Trigonal MgCd3Cu2O6 from first principles

MgCd3Cu2O6 was modelled from MgCd3Zn2O6 (P3m1; itself made from ZnO by substitution) by replacing Zn by Cu.

Method
We optimised the atoms and lattice with plane-wave PBEsol in VASP, keeping the symmetry. For comparison we relaxed it with the machine-learned potential SevenNet-l3i5.

Computing times, on virtual CPUs of a shared Intel Xeon server
Method | k-points | One run
PBEsol (VASP) | 12×12×2 | 4.6 min on 1 CPU
revTPSS (VASP) | 12×12×2 | 16 min on 2 CPUs
SevenNet-l3i5 | n/a | under 1 s on 1 CPU
One run is the wall time to compute the 12-atom cell from scratch, at fixed geometry with those k-points, plus any analysis of its bands, orbitals and charges, which differs between methods.

A machine-learned potential finds that this structure, once disturbed, distorts and gains at least 9 meV per atom. The density of states is a broadened average over interpolated bands, and can be 20% or more from the value at the Fermi level itself.

Structure
data_MgCd3Cu2O6
_symmetry_space_group_name_H-M 'P3m1'
_symmetry_Int_Tables_number 156
_cell_length_a 3.542
_cell_length_b 3.542
_cell_length_c 14.852
_cell_angle_alpha 90
_cell_angle_beta 90
_cell_angle_gamma 120
loop_
_atom_site_label
_atom_site_fract_x
_atom_site_fract_y
_atom_site_fract_z
O1 0.3333 0.6667 0.671
O2 0.6667 0.3333 0.8179
O3 0.3333 0.6667 0.4154
O4 0.6667 0.3333 0.5439
O5 0.3333 0.6667 0.0216
O6 0.6667 0.3333 0.2211
Mg1 0.6667 0.3333 0.6785
Cu1 0.3333 0.6667 0.8168
Cu2 0.3333 0.6667 0.5407
Cd1 0.6667 0.3333 0.9722
Cd2 0.3333 0.6667 0.1709
Cd3 0.6667 0.3333 0.3694

Stability
At 0 K, SevenNet-l3i5 finds it unstable, with imaginary vibration at the zone centre (down to 36i cm⁻¹).

Properties
Property | PBEsol | SevenNet-l3i5
Formation energy (eV/atom) | −1.097 | −1.051
Volume per atom (Å³) | 13.45 | 14.09
Density of states within 0.4 eV of E_F (states/eV per atom) | 0.31 | n/a

It has no band gap in PBEsol, and the states at the Fermi level are mainly Cu d and O p.